Computed properties of Pd2Si (Immm)

This crystal was built from Cu2Si (Immm) by replacing Cu by Pd.

Method
r2SCAN: meta-GGA DFT (our DFT code), gave the structure
HSE06: hybrid DFT (our DFT code), relaxed for itself

Computing times, on virtual CPUs of a shared AMD EPYC server
Method | k-points | One run
r2SCAN (our DFT code) | 14×14×14 | 44 s on 1 CPU
r2SCAN-L (VASP) | 14×14×14 | not given
r2SCAN+D3(BJ) (our DFT code) | 14×14×14 | 31 s on 1 CPU
HISS (our DFT code) | 11×11×11 | 39 s on 4 CPUs
HSE06 (our DFT code) | 11×11×11 | 40 s on 4 CPUs
One run is the wall time to compute the 3-atom cell from scratch, at fixed geometry with those k-points, plus any analysis of its bands, orbitals and charges, which differs between methods.

The cell's proportions changed by 54% as it relaxed. To within 0.02 Å, the relaxed crystal has the higher symmetry I4/mmm. In a test of crystals so near a higher symmetry, about one in twenty had stopped over 1 meV per atom short of its minimum. The plasma energy is the unscreened one, from the bands' slopes on the Fermi surface, which was sampled on a fine grid of its own, and not on the k-mesh. It is not the plasmon's energy, which is shifted by transitions between bands. Among metals that have been measured, Drude fits to optical data mostly come within 10% of such values for simple and noble metals. They are up to about 40% lower for transition metals and their compounds, and lower still for strongly correlated ones. The mean over directions is a root mean square. The resistivity is only the part that phonons cause in a perfect, ordered crystal, by the Boltzmann equation with harmonic phonons and no thermal expansion. In tests, half of 74 compounds measured 1.1 to 2 times r2SCAN's value, or 1.2 to 2.1 times PBEsol's, in part from their defects. A quarter measured more, carbides often several times as much, and a few about a third less than was computed. The mean over directions is the inverse of the mean conductivity, and is near a polycrystal's value. HSE06 tends to make a metal's bands too wide and its moments too large, so a GGA is often nearer to measurement.

Structure
data_Pd2Si
_symmetry_space_group_name_H-M 'Immm'
_symmetry_Int_Tables_number 71
_cell_length_a 2.949
_cell_length_b 2.95
_cell_length_c 9.656
_cell_angle_alpha 90
_cell_angle_beta 90
_cell_angle_gamma 90
loop_
_atom_site_label
_atom_site_fract_x
_atom_site_fract_y
_atom_site_fract_z
Si1 0 0 0
Pd1 0 0 0.357

Stability
At 0 K, r2SCAN finds no imaginary vibration in a supercell of 375 atoms.

Properties
Property | Method and value
Formation energy (eV/atom) | r2SCAN gives −0.508, HSE06 gives −0.677
Volume per atom (Å³) | r2SCAN gives 14.00, HSE06 gives 13.94
Resistivity from phonons at 300 K (mean over directions), in μΩ cm | r2SCAN gives 7.93
Drude plasma energy (mean over directions), in eV | r2SCAN gives 7.25

It has no band gap in r2SCAN. It has none in HISS or HSE06 either.